Relaxed structures: Sr2RuO4

In Sr2RuO4, one Ru atom in 5 was replaced by P or Ca. All runs used one cell of 35 atoms, in which the atoms and the lattice relaxed.

Sr2RuO4 (I4/mmm), relaxed in r2SCAN+D3(BJ):
{"group": "I4/mmm", "cell": {"a": 3.84, "c": 12.748}, "sites": [["O", "4c", 0, 0.5, 0], ["O", "4e", 0, 0, 0.1625], ["Ru", "2a", 0, 0, 0], ["Sr", "4e", 0, 0, 0.3526]]}

Sr2RuO4 (I4/mmm), relaxed in HSE12:
{"group": "I4/mmm", "cell": {"a": 3.81, "c": 12.838}, "sites": [["O", "4c", 0, 0.5, 0], ["O", "4e", 0, 0, 0.1615], ["Ru", "2a", 0, 0, 0], ["Sr", "4e", 0, 0, 0.3512]]}

P substituting for Ru in Sr2RuO4 (I4/mmm), 1 in 5, relaxed in r2SCAN:
{"group": "I4/m", "cell": {"a": 8.53, "c": 12.715}, "sites": [["O", "4c", 0, 0.5, 0], ["O", "4e", 0, 0, 0.1402], ["O", "8h", 0.0886, 0.8189, 0], ["O", "8h", 0.1022, 0.7993, 0.5], ["O", "16i", 0.1021, 0.2989, 0.3367], ["P", "2a", 0, 0, 0], ["Ru", "8h", 0.1, 0.303, 0.5], ["Sr", "4e", 0, 0, 0.3524], ["Sr", "16i", 0.1013, 0.2989, 0.1457]]}

P substituting for Ru in Sr2RuO4 (I4/mmm), 1 in 5, relaxed in PBEsol:
{"group": "I4/m", "cell": {"a": 8.488, "c": 12.605}, "sites": [["O", "4c", 0, 0.5, 0], ["O", "4e", 0, 0, 0.1406], ["O", "8h", 0.0912, 0.8186, 0], ["O", "8h", 0.1012, 0.7993, 0.5], ["O", "16i", 0.1026, 0.299, 0.3362], ["P", "2a", 0, 0, 0], ["Ru", "8h", 0.1006, 0.3024, 0.5], ["Sr", "4e", 0, 0, 0.3522], ["Sr", "16i", 0.1012, 0.2998, 0.1458]]}

P substituting for Ru in Sr2RuO4 (I4/mmm), 1 in 5, relaxed in r2SCAN+D3(BJ):
{"group": "I4/m", "cell": {"a": 8.503, "c": 12.67}, "sites": [["O", "4c", 0, 0.5, 0], ["O", "4e", 0, 0, 0.1408], ["O", "8h", 0.0897, 0.8196, 0], ["O", "8h", 0.102, 0.7994, 0.5], ["O", "16i", 0.1023, 0.299, 0.3364], ["P", "2a", 0, 0, 0], ["Ru", "8h", 0.1003, 0.303, 0.5], ["Sr", "4e", 0, 0, 0.3519], ["Sr", "16i", 0.1012, 0.299, 0.1459]]}

P substituting for Ru in Sr2RuO4 (I4/mmm), 1 in 5, relaxed in HSE06:
{"group": "I4/m", "cell": {"a": 8.496, "c": 12.714}, "sites": [["O", "4c", 0, 0.5, 0], ["O", "4e", 0, 0, 0.1396], ["O", "8h", 0.0842, 0.817, 0], ["O", "8h", 0.106, 0.7999, 0.5], ["O", "16i", 0.1007, 0.2986, 0.3376], ["P", "2a", 0, 0, 0], ["Ru", "8h", 0.0977, 0.3064, 0.5], ["Sr", "4e", 0, 0, 0.3549], ["Sr", "16i", 0.1032, 0.2963, 0.1463]]}

P substituting for Ru in Sr2RuO4 (I4/mmm), 1 in 5, relaxed in HSE12:
{"group": "I4/m", "cell": {"a": 8.477, "c": 12.686}, "sites": [["O", "4c", 0, 0.5, 0], ["O", "4e", 0, 0, 0.1397], ["O", "8h", 0.082, 0.816, 0], ["O", "8h", 0.1069, 0.7997, 0.5], ["O", "16i", 0.1004, 0.2985, 0.3378], ["P", "2a", 0, 0, 0], ["Ru", "8h", 0.0972, 0.3073, 0.5], ["Sr", "4e", 0, 0, 0.3553], ["Sr", "16i", 0.1037, 0.2957, 0.1464]]}

Ca substituting for Ru in Sr2RuO4 (I4/mmm), 1 in 5, relaxed in r2SCAN:
{"group": "I4/m", "cell": {"a": 8.74, "c": 12.845}, "sites": [["Ca", "2a", 0, 0, 0], ["O", "4c", 0, 0.5, 0], ["O", "4e", 0, 0, 0.1763], ["O", "8h", 0.1071, 0.8072, 0.5], ["O", "8h", 0.1077, 0.7815, 0], ["O", "16i", 0.0931, 0.3029, 0.3401], ["Ru", "8h", 0.0897, 0.2989, 0.5], ["Sr", "4e", 0, 0, 0.356], ["Sr", "16i", 0.0964, 0.2949, 0.148]]}

Ca substituting for Ru in Sr2RuO4 (I4/mmm), 1 in 5, relaxed in PBEsol:
{"group": "I4/m", "cell": {"a": 8.693, "c": 12.737}, "sites": [["Ca", "2a", 0, 0, 0], ["O", "4c", 0, 0.5, 0], ["O", "4e", 0, 0, 0.1767], ["O", "8h", 0.1072, 0.7817, 0], ["O", "8h", 0.1075, 0.8074, 0.5], ["O", "16i", 0.0931, 0.3031, 0.3396], ["Ru", "8h", 0.0893, 0.2991, 0.5], ["Sr", "4e", 0, 0, 0.3563], ["Sr", "16i", 0.0962, 0.2947, 0.1482]]}

Ca substituting for Ru in Sr2RuO4 (I4/mmm), 1 in 5, relaxed in r2SCAN+D3(BJ):
{"group": "I4/m", "cell": {"a": 8.712, "c": 12.797}, "sites": [["Ca", "2a", 0, 0, 0], ["O", "4c", 0, 0.5, 0], ["O", "4e", 0, 0, 0.1764], ["O", "8h", 0.1072, 0.8071, 0.5], ["O", "8h", 0.1075, 0.7817, 0], ["O", "16i", 0.0933, 0.3028, 0.3398], ["Ru", "8h", 0.0897, 0.299, 0.5], ["Sr", "4e", 0, 0, 0.356], ["Sr", "16i", 0.0966, 0.2948, 0.1481]]}

Ca substituting for Ru in Sr2RuO4 (I4/mmm), 1 in 5, relaxed in HSE06:
{"group": "I4/m", "cell": {"a": 8.708, "c": 12.837}, "sites": [["Ca", "2a", 0, 0, 0], ["O", "4c", 0, 0.5, 0], ["O", "4e", 0, 0, 0.1758], ["O", "8h", 0.1038, 0.8112, 0.5], ["O", "8h", 0.1097, 0.7799, 0], ["O", "16i", 0.0927, 0.3034, 0.341], ["Ru", "8h", 0.0885, 0.2971, 0.5], ["Sr", "4e", 0, 0, 0.3546], ["Sr", "16i", 0.0948, 0.2962, 0.1482]]}

Ca substituting for Ru in Sr2RuO4 (I4/mmm), 1 in 5, relaxed in HSE12:
{"group": "I4/m", "cell": {"a": 8.696, "c": 12.802}, "sites": [["Ca", "2a", 0, 0, 0], ["O", "4c", 0, 0.5, 0], ["O", "4e", 0, 0, 0.1756], ["O", "8h", 0.1026, 0.8112, 0.5], ["O", "8h", 0.1101, 0.7796, 0], ["O", "16i", 0.0927, 0.3033, 0.3412], ["Ru", "8h", 0.0886, 0.297, 0.5], ["Sr", "4e", 0, 0, 0.3546], ["Sr", "16i", 0.0946, 0.2964, 0.148]]}
